Relaxed structures: BaNbO3

In BaNbO3, every Ba atom was replaced by Ca or Pb. Each began in the structure of BaNbO3, and the atoms and the lattice relaxed within its symmetry.

BaNbO3 (Pm-3m), relaxed in AM05 (Quantum ESPRESSO):
{"group": "Pm-3m", "cell": {"a": 4.087}, "sites": [["Ba", "1a", 0, 0, 0], ["Nb", "1b", 0.5, 0.5, 0.5], ["O", "3c", 0, 0.5, 0.5]]}

BaNbO3 (Pm-3m), relaxed in r2SCAN-L (VASP):
{"group": "Pm-3m", "cell": {"a": 4.104}, "sites": [["Ba", "1a", 0, 0, 0], ["Nb", "1b", 0.5, 0.5, 0.5], ["O", "3c", 0, 0.5, 0.5]]}

BaNbO3 (Pm-3m), relaxed in LDA (SIESTA):
{"group": "Pm-3m", "cell": {"a": 4.052}, "sites": [["Ba", "1a", 0, 0, 0], ["Nb", "1b", 0.5, 0.5, 0.5], ["O", "3c", 0, 0.5, 0.5]]}

CaNbO3 (Pm-3m), unstable to distortion according to a learned potential, relaxed in r2SCAN-L (VASP):
{"group": "Pm-3m", "cell": {"a": 4.001}, "sites": [["Ca", "1a", 0, 0, 0], ["Nb", "1b", 0.5, 0.5, 0.5], ["O", "3c", 0, 0.5, 0.5]]}

PbNbO3 (Pm-3m), relaxed in AM05 (Quantum ESPRESSO):
{"group": "Pm-3m", "cell": {"a": 4.046}, "sites": [["Nb", "1b", 0.5, 0.5, 0.5], ["O", "3c", 0, 0.5, 0.5], ["Pb", "1a", 0, 0, 0]]}

PbNbO3 (Pm-3m), relaxed in r2SCAN-L (VASP):
{"group": "Pm-3m", "cell": {"a": 4.067}, "sites": [["Nb", "1b", 0.5, 0.5, 0.5], ["O", "3c", 0, 0.5, 0.5], ["Pb", "1a", 0, 0, 0]]}

PbNbO3 (Pm-3m), relaxed in HSE06 (our DFT code):
{"group": "Pm-3m", "cell": {"a": 4.041}, "sites": [["Nb", "1b", 0.5, 0.5, 0.5], ["O", "3c", 0, 0.5, 0.5], ["Pb", "1a", 0, 0, 0]]}

PbNbO3 (Pm-3m), held on the lattice of BaNbO3, relaxed in PBEsol (our DFT code):
{"group": "Pm-3m", "cell": {"a": 4.073}, "sites": [["Nb", "1b", 0.5, 0.5, 0.5], ["O", "3c", 0, 0.5, 0.5], ["Pb", "1a", 0, 0, 0]]}

PbNbO3 (Pm-3m), held on the lattice of BaNbO3, relaxed in r2SCAN-L (VASP):
{"group": "Pm-3m", "cell": {"a": 4.104}, "sites": [["Nb", "1b", 0.5, 0.5, 0.5], ["O", "3c", 0, 0.5, 0.5], ["Pb", "1a", 0, 0, 0]]}

PbNbO3 (Pm-3m), held on the lattice of BaNbO3, relaxed in r2SCAN (our DFT code):
{"group": "Pm-3m", "cell": {"a": 4.1}, "sites": [["Nb", "1b", 0.5, 0.5, 0.5], ["O", "3c", 0, 0.5, 0.5], ["Pb", "1a", 0, 0, 0]]}

PbNbO3 (Pm-3m), held on the lattice of BaNbO3, relaxed in HSE06 (our DFT code):
{"group": "Pm-3m", "cell": {"a": 4.08}, "sites": [["Nb", "1b", 0.5, 0.5, 0.5], ["O", "3c", 0, 0.5, 0.5], ["Pb", "1a", 0, 0, 0]]}
